Relaxed structures: Ca2TiNbO6

In Ca2TiNbO6, every Ti atom was replaced by V, Mn or Fe. Each began in the structure of Ca2TiNbO6, and the atoms and the lattice relaxed within its symmetry.

Ca2FeNbO6 (P4/mmm), spin-polarized, unstable to distortion according to a learned potential, relaxed in PBE (VASP):
{"group": "P4/mmm", "cell": {"a": 3.917, "c": 7.896}, "sites": [["Ca", "2g", 0, 0, 0.2085], ["Fe", "1c", 0.5, 0.5, 0], ["Nb", "1d", 0.5, 0.5, 0.5], ["O", "2e", 0, 0.5, 0.5], ["O", "2f", 0, 0.5, 0], ["O", "2h", 0.5, 0.5, 0.2509]]}
